Orthorhombic Ta3WSe8 from first principles

Ta3WSe8 was derived from WSe2 (P63/mmc) by replacing 75% of the W by Mo in an ordered pattern, then replacing Mo by Ta.

We optimised the atoms and lattice with plane-wave PBE+D3(BJ) in VASP, keeping the symmetry.

Computing times, on virtual CPUs of a shared server
Method | k-points | One run
PBE+D3(BJ) (VASP) | 10×10×10 | 3.5 min on 16 CPUs
r2SCAN+rVV10 (VASP) | 10×10×10 | 11 min on 16 CPUs
One run is the wall time to compute the 12-atom cell from scratch, at fixed geometry with those k-points, plus any analysis of its bands, orbitals and charges, which differs between methods.

The density of states is a broadened average over interpolated bands, and can be 20% or more from the value at the Fermi level itself. The orbitals' densities at the program's own Fermi level add up to more than the PBE+D3(BJ) density of states. Two such values in three are over 10% too low, and some by half.

The crystal is orthorhombic (Imm2). Its primitive cell in extended XYZ format, in Å:
12
Lattice="-3.3884 0 0 0 5.8765 0 1.6942 -2.9382 -12.6643" pbc="T T T"
Se -1.694 4.919 -1.482
Se 0 1.939 -1.517
Se 0 3.914 -7.804
Se -1.694 0.978 -7.803
Se -1.694 -0.957 -4.85
Se 0 1.939 -4.815
Se 0 -1.961 -11.193
Se -1.694 0.976 -11.192
Ta 0 3.944 -3.166
Ta -1.694 -0.982 -9.498
Ta 0 1.957 -9.498
W -1.694 0.963 -3.166

Formation energy (eV/atom): PBE+D3(BJ) gives −0.732
Volume per atom (Å³): PBE+D3(BJ) gives 21.01
Density of states within 0.4 eV of E_F (states/eV per atom): PBE+D3(BJ) gives 0.56

It has no band gap in PBE+D3(BJ), and the states at the Fermi level are mainly Ta d and Se p.